Relaxed structures: Co3NiFe4

One point defect at a time was put into Co3NiFe4: Ni vacancy; Fe-on-Ni antisite. The perfect cell has 32 atoms. Its lattice was held, and the atoms relaxed.

A neutral Ni vacancy in Co3NiFe4 (Im-3m), 32-atom cell, spin-polarized, relaxed in PBE:
{"group": "Fm-3m", "cell": {"a": 11.382}, "sites": [["Co", "24d", 0, 0.25, 0.25], ["Co", "24e", 0, 0, 0.2452], ["Fe", "32f", 0.119, 0.119, 0.381], ["Fe", "32f", 0.1264, 0.1264, 0.1264], ["Ni", "4a", 0, 0, 0], ["Ni", "8c", 0.25, 0.25, 0.25]]}

A neutral Fe-on-Ni antisite in Co3NiFe4 (Im-3m), 32-atom cell, spin-polarized, relaxed in PBE:
{"group": "Fm-3m", "cell": {"a": 11.382}, "sites": [["Co", "24d", 0, 0.25, 0.25], ["Co", "24e", 0, 0, 0.2483], ["Fe", "4b", 0, 0, 0.5], ["Fe", "32f", 0.1243, 0.1243, 0.3757], ["Fe", "32f", 0.1254, 0.1254, 0.1254], ["Ni", "4a", 0, 0, 0], ["Ni", "8c", 0.25, 0.25, 0.25]]}
